Relaxed structures: In4GaAs3Sb2

Biaxial strain was applied to In4GaAs3Sb2 in the (11-20) plane. Positive strain is tensile. Indices refer to the conventional cell of the ordered crystal (R3m). The atoms and the rest of the lattice relaxed, so that the only stress is the imposed one.

In4GaAs3Sb2 (R3m), relaxed in SOGGA (VASP):
{"group": "R3m", "cell": {"a": 4.356, "c": 53.538}, "sites": [["As", "3a", 0, 0, 0.0012], ["As", "3a", 0, 0, 0.197], ["As", "3a", 0, 0, 0.7986], ["Ga", "3a", 0, 0, 0.4533], ["In", "3a", 0, 0, 0.0501], ["In", "3a", 0, 0, 0.2458], ["In", "3a", 0, 0, 0.6522], ["In", "3a", 0, 0, 0.848], ["Sb", "3a", 0, 0, 0.4039], ["Sb", "3a", 0, 0, 0.5998]]}

In4GaAs3Sb2 (R3m), relaxed in r2SCAN+rVV10 (our DFT code):
{"group": "R3m", "cell": {"a": 4.369, "c": 53.713}, "sites": [["As", "3a", 0, 0, 0.0013], ["As", "3a", 0, 0, 0.1971], ["As", "3a", 0, 0, 0.7987], ["Ga", "3a", 0, 0, 0.4531], ["In", "3a", 0, 0, 0.0501], ["In", "3a", 0, 0, 0.2459], ["In", "3a", 0, 0, 0.6522], ["In", "3a", 0, 0, 0.848], ["Sb", "3a", 0, 0, 0.4038], ["Sb", "3a", 0, 0, 0.5998]]}

In4GaAs3Sb2 (R3m), relaxed in optB88-vdW (CP2K):
{"group": "R3m", "cell": {"a": 4.472, "c": 54.83}, "sites": [["As", "3a", 0, 0, 0.0012], ["As", "3a", 0, 0, 0.1971], ["As", "3a", 0, 0, 0.7988], ["Ga", "3a", 0, 0, 0.4532], ["In", "3a", 0, 0, 0.0502], ["In", "3a", 0, 0, 0.2459], ["In", "3a", 0, 0, 0.6522], ["In", "3a", 0, 0, 0.8481], ["Sb", "3a", 0, 0, 0.4037], ["Sb", "3a", 0, 0, 0.5996]]}

In4GaAs3Sb2 (R3m), +0.5% biaxial strain in the (11-20) plane, relaxed in r2SCAN (our DFT code):
{"group": "Cm", "cell": {"a": 7.643, "b": 4.371, "c": 18.252, "beta": 98.02}, "sites": [["As", "2a", 0.0009, 0, 0.004], ["As", "2a", 0.1965, 0, 0.5917], ["As", "2a", 0.2985, 0.5, 0.3966], ["Ga", "2a", 0.4528, 0, 0.3588], ["In", "2a", 0.0514, 0, 0.1504], ["In", "2a", 0.1526, 0.5, 0.9564], ["In", "2a", 0.2469, 0, 0.7377], ["In", "2a", 0.3482, 0.5, 0.5439], ["Sb", "2a", 0.0988, 0.5, 0.7993], ["Sb", "2a", 0.4033, 0, 0.2112]]}

In4GaAs3Sb2 (R3m), +0.5% biaxial strain in the (11-20) plane, relaxed in PBEsol (our DFT code):
{"group": "Cm", "cell": {"a": 7.61, "b": 4.354, "c": 18.169, "beta": 98.03}, "sites": [["As", "2a", 0.0009, 0, 0.0038], ["As", "2a", 0.1963, 0, 0.5915], ["As", "2a", 0.2984, 0.5, 0.3963], ["Ga", "2a", 0.453, 0, 0.3594], ["In", "2a", 0.0512, 0, 0.1502], ["In", "2a", 0.1527, 0.5, 0.9565], ["In", "2a", 0.2466, 0, 0.7375], ["In", "2a", 0.3481, 0.5, 0.5439], ["Sb", "2a", 0.0991, 0.5, 0.7995], ["Sb", "2a", 0.4035, 0, 0.2115]]}

In4GaAs3Sb2 (R3m), +0.5% biaxial strain in the (11-20) plane, relaxed in SOGGA (VASP):
{"group": "Cm", "cell": {"a": 7.582, "b": 4.337, "c": 18.112, "beta": 98.02}, "sites": [["As", "2a", 0.0008, 0, 0.0038], ["As", "2a", 0.1961, 0, 0.5913], ["As", "2a", 0.2982, 0.5, 0.3961], ["Ga", "2a", 0.453, 0, 0.3597], ["In", "2a", 0.0514, 0, 0.1502], ["In", "2a", 0.1528, 0.5, 0.9565], ["In", "2a", 0.2468, 0, 0.7373], ["In", "2a", 0.348, 0.5, 0.5438], ["Sb", "2a", 0.0992, 0.5, 0.7996], ["Sb", "2a", 0.4037, 0, 0.2117]]}

In4GaAs3Sb2 (R3m), +0.5% biaxial strain in the (11-20) plane, relaxed in r2SCAN+rVV10 (our DFT code):
{"group": "Cm", "cell": {"a": 7.605, "b": 4.348, "c": 18.172, "beta": 98.02}, "sites": [["As", "2a", 0.0008, 0, 0.004], ["As", "2a", 0.1963, 0, 0.5915], ["As", "2a", 0.2984, 0.5, 0.3964], ["Ga", "2a", 0.4529, 0, 0.3591], ["In", "2a", 0.0515, 0, 0.1503], ["In", "2a", 0.1527, 0.5, 0.9564], ["In", "2a", 0.2469, 0, 0.7375], ["In", "2a", 0.3481, 0.5, 0.5438], ["Sb", "2a", 0.0989, 0.5, 0.7995], ["Sb", "2a", 0.4035, 0, 0.2115]]}

In4GaAs3Sb2 (R3m), +0.5% biaxial strain in the (11-20) plane, relaxed in optB88-vdW (CP2K):
{"group": "Cm", "cell": {"a": 7.785, "b": 4.454, "c": 18.554, "beta": 98.04}, "sites": [["As", "2a", 0.0008, 0, 0.0037], ["As", "2a", 0.1965, 0, 0.5915], ["As", "2a", 0.2984, 0.5, 0.3967], ["Ga", "2a", 0.453, 0, 0.3597], ["In", "2a", 0.0511, 0, 0.1505], ["In", "2a", 0.1525, 0.5, 0.9562], ["In", "2a", 0.2469, 0, 0.7376], ["In", "2a", 0.3483, 0.5, 0.5441], ["Sb", "2a", 0.0992, 0.5, 0.7989], ["Sb", "2a", 0.4033, 0, 0.2112]]}

In4GaAs3Sb2 (R3m), +1% biaxial strain in the (11-20) plane, relaxed in r2SCAN (our DFT code):
{"group": "Cm", "cell": {"a": 7.681, "b": 4.356, "c": 18.342, "beta": 98.02}, "sites": [["As", "2a", 0.0006, 0, 0.0041], ["As", "2a", 0.1961, 0, 0.5919], ["As", "2a", 0.2984, 0.5, 0.3968], ["Ga", "2a", 0.4525, 0, 0.3586], ["In", "2a", 0.0521, 0, 0.1503], ["In", "2a", 0.153, 0.5, 0.9562], ["In", "2a", 0.2475, 0, 0.7376], ["In", "2a", 0.3485, 0.5, 0.5439], ["Sb", "2a", 0.0984, 0.5, 0.7994], ["Sb", "2a", 0.403, 0, 0.2112]]}

In4GaAs3Sb2 (R3m), +1% biaxial strain in the (11-20) plane, relaxed in PBEsol (our DFT code):
{"group": "Cm", "cell": {"a": 7.648, "b": 4.336, "c": 18.26, "beta": 98.03}, "sites": [["As", "2a", 0.0005, 0, 0.0039], ["As", "2a", 0.1958, 0, 0.5917], ["As", "2a", 0.2982, 0.5, 0.3965], ["Ga", "2a", 0.4529, 0, 0.3592], ["In", "2a", 0.0522, 0, 0.15], ["In", "2a", 0.1531, 0.5, 0.9564], ["In", "2a", 0.2475, 0, 0.7374], ["In", "2a", 0.3484, 0.5, 0.5438], ["Sb", "2a", 0.0985, 0.5, 0.7996], ["Sb", "2a", 0.4031, 0, 0.2115]]}

In4GaAs3Sb2 (R3m), +1% biaxial strain in the (11-20) plane, relaxed in SOGGA (VASP):
{"group": "Cm", "cell": {"a": 7.62, "b": 4.318, "c": 18.202, "beta": 98.02}, "sites": [["As", "2a", 0.0005, 0, 0.0039], ["As", "2a", 0.1954, 0, 0.5915], ["As", "2a", 0.298, 0.5, 0.3963], ["Ga", "2a", 0.453, 0, 0.3594], ["In", "2a", 0.0526, 0, 0.15], ["In", "2a", 0.1533, 0.5, 0.9564], ["In", "2a", 0.2474, 0, 0.7372], ["In", "2a", 0.3481, 0.5, 0.5437], ["Sb", "2a", 0.0984, 0.5, 0.7997], ["Sb", "2a", 0.4034, 0, 0.2118]]}

In4GaAs3Sb2 (R3m), +1% biaxial strain in the (11-20) plane, relaxed in r2SCAN+rVV10 (our DFT code):
{"group": "Cm", "cell": {"a": 7.643, "b": 4.333, "c": 18.263, "beta": 98.02}, "sites": [["As", "2a", 0.0005, 0, 0.0041], ["As", "2a", 0.1958, 0, 0.5918], ["As", "2a", 0.2982, 0.5, 0.3966], ["Ga", "2a", 0.4526, 0, 0.3588], ["In", "2a", 0.0523, 0, 0.1502], ["In", "2a", 0.1531, 0.5, 0.9562], ["In", "2a", 0.2474, 0, 0.7374], ["In", "2a", 0.3483, 0.5, 0.5437], ["Sb", "2a", 0.0984, 0.5, 0.7996], ["Sb", "2a", 0.4032, 0, 0.2115]]}

In4GaAs3Sb2 (R3m), +1% biaxial strain in the (11-20) plane, relaxed in optB88-vdW (CP2K):
{"group": "Cm", "cell": {"a": 7.824, "b": 4.436, "c": 18.646, "beta": 98.04}, "sites": [["As", "2a", 0.0003, 0, 0.0038], ["As", "2a", 0.196, 0, 0.5916], ["As", "2a", 0.2981, 0.5, 0.3969], ["Ga", "2a", 0.4527, 0, 0.3597], ["In", "2a", 0.0523, 0, 0.1503], ["In", "2a", 0.1527, 0.5, 0.956], ["In", "2a", 0.2477, 0, 0.7374], ["In", "2a", 0.3486, 0.5, 0.5441], ["Sb", "2a", 0.0986, 0.5, 0.7989], ["Sb", "2a", 0.4031, 0, 0.2113]]}

In4GaAs3Sb2 (R3m), +1.5% biaxial strain in the (11-20) plane, relaxed in r2SCAN (our DFT code):
{"group": "Cm", "cell": {"a": 7.719, "b": 4.343, "c": 18.433, "beta": 98.02}, "sites": [["As", "2a", 0.0003, 0, 0.0043], ["As", "2a", 0.1958, 0, 0.5921], ["As", "2a", 0.2982, 0.5, 0.3969], ["Ga", "2a", 0.4521, 0, 0.3584], ["In", "2a", 0.0527, 0, 0.1502], ["In", "2a", 0.1534, 0.5, 0.9561], ["In", "2a", 0.248, 0, 0.7375], ["In", "2a", 0.3488, 0.5, 0.5438], ["Sb", "2a", 0.098, 0.5, 0.7994], ["Sb", "2a", 0.4027, 0, 0.2112]]}

In4GaAs3Sb2 (R3m), +1.5% biaxial strain in the (11-20) plane, relaxed in PBEsol (our DFT code):
{"group": "Cm", "cell": {"a": 7.686, "b": 4.318, "c": 18.35, "beta": 98.03}, "sites": [["As", "2a", 0.1952, 0, 0.5919], ["As", "2a", 0.2979, 0.5, 0.3967], ["As", "2a", 0.4999, 0.5, 0.004], ["Ga", "2a", 0.4526, 0, 0.3591], ["In", "2a", 0.0533, 0, 0.1499], ["In", "2a", 0.1533, 0.5, 0.9562], ["In", "2a", 0.2484, 0, 0.7373], ["In", "2a", 0.3486, 0.5, 0.5438], ["Sb", "2a", 0.0979, 0.5, 0.7996], ["Sb", "2a", 0.4027, 0, 0.2116]]}

In4GaAs3Sb2 (R3m), +1.5% biaxial strain in the (11-20) plane, relaxed in SOGGA (VASP):
{"group": "Cm", "cell": {"a": 7.658, "b": 4.3, "c": 18.292, "beta": 98.02}, "sites": [["As", "2a", 0.0001, 0, 0.004], ["As", "2a", 0.1947, 0, 0.5917], ["As", "2a", 0.2978, 0.5, 0.3965], ["Ga", "2a", 0.4529, 0, 0.3593], ["In", "2a", 0.0535, 0, 0.1498], ["In", "2a", 0.1537, 0.5, 0.9563], ["In", "2a", 0.2482, 0, 0.7371], ["In", "2a", 0.3483, 0.5, 0.5436], ["Sb", "2a", 0.0978, 0.5, 0.7997], ["Sb", "2a", 0.403, 0, 0.2119]]}

In4GaAs3Sb2 (R3m), +1.5% biaxial strain in the (11-20) plane, relaxed in r2SCAN+rVV10 (our DFT code):
{"group": "Cm", "cell": {"a": 7.681, "b": 4.319, "c": 18.353, "beta": 98.02}, "sites": [["As", "2a", 0.0003, 0, 0.0043], ["As", "2a", 0.1955, 0, 0.592], ["As", "2a", 0.298, 0.5, 0.3968], ["Ga", "2a", 0.4523, 0, 0.3586], ["In", "2a", 0.053, 0, 0.1501], ["In", "2a", 0.1535, 0.5, 0.9561], ["In", "2a", 0.248, 0, 0.7374], ["In", "2a", 0.3486, 0.5, 0.5437], ["Sb", "2a", 0.0979, 0.5, 0.7996], ["Sb", "2a", 0.403, 0, 0.2115]]}

In4GaAs3Sb2 (R3m), +1.5% biaxial strain in the (11-20) plane, relaxed in optB88-vdW (CP2K):
{"group": "Cm", "cell": {"a": 7.862, "b": 4.419, "c": 18.739, "beta": 98.04}, "sites": [["As", "2a", 0, 0, 0.0038], ["As", "2a", 0.1952, 0, 0.5918], ["As", "2a", 0.2981, 0.5, 0.3971], ["Ga", "2a", 0.4527, 0, 0.3596], ["In", "2a", 0.0529, 0, 0.15], ["In", "2a", 0.1532, 0.5, 0.956], ["In", "2a", 0.2487, 0, 0.7373], ["In", "2a", 0.3485, 0.5, 0.544], ["Sb", "2a", 0.0982, 0.5, 0.799], ["Sb", "2a", 0.4025, 0, 0.2113]]}

In4GaAs3Sb2 (R3m), +1.5% biaxial strain in the (11-20) plane, other dimensions held, relaxed in r2SCAN (our DFT code):
{"group": "Cm", "cell": {"a": 7.719, "b": 4.391, "c": 18.433, "beta": 98.02}, "sites": [["As", "2a", 0.0007, 0, 0.0041], ["As", "2a", 0.1964, 0, 0.592], ["As", "2a", 0.2985, 0.5, 0.3969], ["Ga", "2a", 0.4524, 0, 0.3584], ["In", "2a", 0.0517, 0, 0.1504], ["In", "2a", 0.1528, 0.5, 0.9563], ["In", "2a", 0.2474, 0, 0.7378], ["In", "2a", 0.3485, 0.5, 0.544], ["Sb", "2a", 0.0985, 0.5, 0.7992], ["Sb", "2a", 0.4029, 0, 0.2109]]}

In4GaAs3Sb2 (R3m), +1.5% biaxial strain in the (11-20) plane, other dimensions held, relaxed in PBEsol (our DFT code):
{"group": "Cm", "cell": {"a": 7.686, "b": 4.372, "c": 18.35, "beta": 98.03}, "sites": [["As", "2a", 0.0007, 0, 0.0039], ["As", "2a", 0.1962, 0, 0.5918], ["As", "2a", 0.2984, 0.5, 0.3966], ["Ga", "2a", 0.4527, 0, 0.359], ["In", "2a", 0.0517, 0, 0.1502], ["In", "2a", 0.1529, 0.5, 0.9564], ["In", "2a", 0.2471, 0, 0.7376], ["In", "2a", 0.3484, 0.5, 0.544], ["Sb", "2a", 0.0987, 0.5, 0.7994], ["Sb", "2a", 0.4031, 0, 0.2111]]}

In4GaAs3Sb2 (R3m), +1.5% biaxial strain in the (11-20) plane, other dimensions held, relaxed in SOGGA (VASP):
{"group": "Cm", "cell": {"a": 7.658, "b": 4.356, "c": 18.292, "beta": 98.02}, "sites": [["As", "2a", 0.0008, 0, 0.0039], ["As", "2a", 0.196, 0, 0.5917], ["As", "2a", 0.2983, 0.5, 0.3964], ["Ga", "2a", 0.4529, 0, 0.3592], ["In", "2a", 0.0519, 0, 0.1501], ["In", "2a", 0.1531, 0.5, 0.9565], ["In", "2a", 0.2469, 0, 0.7374], ["In", "2a", 0.3482, 0.5, 0.5439], ["Sb", "2a", 0.0985, 0.5, 0.7995], ["Sb", "2a", 0.4034, 0, 0.2114]]}

In4GaAs3Sb2 (R3m), +1.5% biaxial strain in the (11-20) plane, other dimensions held, relaxed in r2SCAN+rVV10 (our DFT code):
{"group": "Cm", "cell": {"a": 7.681, "b": 4.369, "c": 18.353, "beta": 98.02}, "sites": [["As", "2a", 0.0007, 0, 0.0041], ["As", "2a", 0.1962, 0, 0.5919], ["As", "2a", 0.2984, 0.5, 0.3968], ["Ga", "2a", 0.4525, 0, 0.3586], ["In", "2a", 0.0519, 0, 0.1503], ["In", "2a", 0.1528, 0.5, 0.9563], ["In", "2a", 0.2474, 0, 0.7376], ["In", "2a", 0.3484, 0.5, 0.5439], ["Sb", "2a", 0.0986, 0.5, 0.7994], ["Sb", "2a", 0.4031, 0, 0.2111]]}

In4GaAs3Sb2 (R3m), +1.5% biaxial strain in the (11-20) plane, other dimensions held, relaxed in optB88-vdW (CP2K):
{"group": "Cm", "cell": {"a": 7.862, "b": 4.472, "c": 18.739, "beta": 98.04}, "sites": [["As", "2a", 0.0006, 0, 0.0038], ["As", "2a", 0.1965, 0, 0.5917], ["As", "2a", 0.2986, 0.5, 0.3971], ["Ga", "2a", 0.4529, 0, 0.3596], ["In", "2a", 0.051, 0, 0.1504], ["In", "2a", 0.1527, 0.5, 0.9561], ["In", "2a", 0.2476, 0, 0.7376], ["In", "2a", 0.3487, 0.5, 0.5442], ["Sb", "2a", 0.099, 0.5, 0.7987], ["Sb", "2a", 0.4024, 0, 0.2109]]}
